Orthorhombic HfSiGe2 from first principles

This crystal was derived from SnSiGe2 (Pmm2; itself made from Si by substitution) by replacing Sn by Hf.

How was it computed?
The geometry is from PBEsol (GPAW, 550 eV cutoff) under symmetry constraints. Single-point runs followed with MS2 (VASP). Values from the machine-learned potential PET-OMat-S follow a separate relaxation.

Computing times, on virtual CPUs of a shared server
Method | k-points | One run
PBEsol (GPAW) | 9×9×6 | 1.7 min on 2 CPUs
MS2 (VASP) | 9×9×6 | not given
PET-OMat-S | n/a | under 1 s on 1 CPU
One run is the wall time to compute the 4-atom cell from scratch, at fixed geometry with those k-points, plus any analysis of its bands, orbitals and charges, which differs between methods.

A machine-learned potential finds that this structure, once disturbed, distorts and gains at least 445 meV per atom. The density of states is a broadened average over interpolated bands, and can be 20% or more from the value at the Fermi level itself. The Fermi velocity is from interpolated bands, which at times puts it 10 to 20% too low.

Where are the atoms?
The crystal is orthorhombic (Pmm2). Its primitive cell in extended XYZ format, in Å:
4
Lattice="3.993 0 0 0 3.9939 0 0 0 6.2476" pbc="T T T"
Si 0 1.997 1.408
Ge 1.996 0 4.822
Ge 1.996 1.997 0.04
Hf 0 0 3.102

What is known of its stability?
At 0 K, PBEsol finds it unstable, with imaginary vibration at the zone centre (down to 42i cm⁻¹). In PBEsol it is unstable against its elements.

What does the calculation predict?
Property | PBEsol | PET-OMat-S | MS2
Formation energy (eV/atom) | 0.439 | 0.379 | n/a
Volume per atom (Å³) | 24.91 | 25.55 | n/a
Density of states at E_F (states/eV per atom) | 0.55 | n/a | 0.43
Highest phonon at Γ (cm⁻¹) | 339 | 334 | n/a
Mean Fermi velocity (10⁵ m/s) | 3.1 | n/a | 3.4

It has no band gap in PBEsol.